Relaxed structures: ScTaPd6

In ScTaPd6, one Sc atom in 4 was replaced by Zr or Cd. All runs used one cell of 32 atoms, in which the atoms and the lattice relaxed.

Zr substituting for Sc in ScTaPd6 (P4/mmm), 1 in 4, relaxed in PBEsol (VASP):
{"group": "I4/mmm", "cell": {"a": 7.847, "c": 15.758}, "sites": [["Pd", "8f", 0.25, 0.25, 0.25], ["Pd", "8h", 0.2497, 0.2497, 0], ["Pd", "16n", 0, 0.2494, 0.1283], ["Pd", "16n", 0, 0.2503, 0.3716], ["Sc", "2b", 0, 0, 0.5], ["Sc", "4c", 0, 0.5, 0], ["Ta", "4d", 0, 0.5, 0.25], ["Ta", "4e", 0, 0, 0.2507], ["Zr", "2a", 0, 0, 0]]}

Cd substituting for Sc in ScTaPd6 (P4/mmm), 1 in 4, relaxed in PBEsol (VASP):
{"group": "I4/mmm", "cell": {"a": 7.854, "c": 15.701}, "sites": [["Cd", "2a", 0, 0, 0], ["Pd", "8f", 0.25, 0.25, 0.25], ["Pd", "8h", 0.2473, 0.2473, 0.5], ["Pd", "16n", 0, 0.2494, 0.3709], ["Pd", "16n", 0, 0.252, 0.1298], ["Sc", "2b", 0, 0, 0.5], ["Sc", "4c", 0, 0.5, 0], ["Ta", "4d", 0, 0.5, 0.25], ["Ta", "4e", 0, 0, 0.2505]]}
